Relaxed structures: K2S

Hydrostatic pressure was applied to K2S. The atoms and the lattice relaxed at each pressure.

K2S (Fm-3m), relaxed in r2SCAN+D3(BJ) (GPAW):
{"group": "Fm-3m", "cell": {"a": 7.32}, "sites": [["K", "8c", 0.25, 0.25, 0.25], ["S", "4a", 0, 0, 0]]}

K2S (Fm-3m), relaxed in PBE+D3 (SIESTA):
{"group": "Fm-3m", "cell": {"a": 7.389}, "sites": [["K", "8c", 0.25, 0.25, 0.25], ["S", "4a", 0, 0, 0]]}

K2S (Fm-3m), at 2 GPa, relaxed in PBEsol (Quantum ESPRESSO):
{"group": "Fm-3m", "cell": {"a": 7.116}, "sites": [["K", "8c", 0.25, 0.25, 0.25], ["S", "4a", 0, 0, 0]]}

K2S (Fm-3m), at 2 GPa, relaxed in PBE (GPAW):
{"group": "Fm-3m", "cell": {"a": 7.228}, "sites": [["K", "8c", 0.25, 0.25, 0.25], ["S", "4a", 0, 0, 0]]}

K2S (Fm-3m), at 2 GPa, relaxed in r2SCAN+D3(BJ) (GPAW):
{"group": "Fm-3m", "cell": {"a": 7.136}, "sites": [["K", "8c", 0.25, 0.25, 0.25], ["S", "4a", 0, 0, 0]]}

K2S (Fm-3m), at 2 GPa, relaxed in PBE+D3 (SIESTA):
{"group": "Fm-3m", "cell": {"a": 7.188}, "sites": [["K", "8c", 0.25, 0.25, 0.25], ["S", "4a", 0, 0, 0]]}

K2S (Fm-3m), at 4 GPa, relaxed in PBEsol (Quantum ESPRESSO):
{"group": "Fm-3m", "cell": {"a": 6.974}, "sites": [["K", "8c", 0.25, 0.25, 0.25], ["S", "4a", 0, 0, 0]]}

K2S (Fm-3m), at 4 GPa, relaxed in PBE (GPAW):
{"group": "Fm-3m", "cell": {"a": 7.073}, "sites": [["K", "8c", 0.25, 0.25, 0.25], ["S", "4a", 0, 0, 0]]}

K2S (Fm-3m), at 4 GPa, relaxed in r2SCAN+D3(BJ) (GPAW):
{"group": "Fm-3m", "cell": {"a": 6.999}, "sites": [["K", "8c", 0.25, 0.25, 0.25], ["S", "4a", 0, 0, 0]]}

K2S (Fm-3m), at 4 GPa, relaxed in PBE+D3 (SIESTA):
{"group": "Fm-3m", "cell": {"a": 7.04}, "sites": [["K", "8c", 0.25, 0.25, 0.25], ["S", "4a", 0, 0, 0]]}

K2S (Fm-3m), at 6 GPa, relaxed in PBE (GPAW):
{"group": "Fm-3m", "cell": {"a": 6.952}, "sites": [["K", "8c", 0.25, 0.25, 0.25], ["S", "4a", 0, 0, 0]]}

K2S (Fm-3m), at 6 GPa, relaxed in r2SCAN+D3(BJ) (GPAW):
{"group": "Fm-3m", "cell": {"a": 6.889}, "sites": [["K", "8c", 0.25, 0.25, 0.25], ["S", "4a", 0, 0, 0]]}

K2S (Fm-3m), at 6 GPa, relaxed in PBE+D3 (SIESTA):
{"group": "Fm-3m", "cell": {"a": 6.923}, "sites": [["K", "8c", 0.25, 0.25, 0.25], ["S", "4a", 0, 0, 0]]}

K2S (Fm-3m), at 8 GPa, relaxed in PBEsol (Quantum ESPRESSO):
{"group": "Fm-3m", "cell": {"a": 6.766}, "sites": [["K", "8c", 0.25, 0.25, 0.25], ["S", "4a", 0, 0, 0]]}

K2S (Fm-3m), at 8 GPa, relaxed in PBE (GPAW):
{"group": "Fm-3m", "cell": {"a": 6.852}, "sites": [["K", "8c", 0.25, 0.25, 0.25], ["S", "4a", 0, 0, 0]]}

K2S (Fm-3m), at 8 GPa, relaxed in r2SCAN+D3(BJ) (GPAW):
{"group": "Fm-3m", "cell": {"a": 6.797}, "sites": [["K", "8c", 0.25, 0.25, 0.25], ["S", "4a", 0, 0, 0]]}

K2S (Fm-3m), at 8 GPa, relaxed in PBE+D3 (SIESTA):
{"group": "Fm-3m", "cell": {"a": 6.824}, "sites": [["K", "8c", 0.25, 0.25, 0.25], ["S", "4a", 0, 0, 0]]}
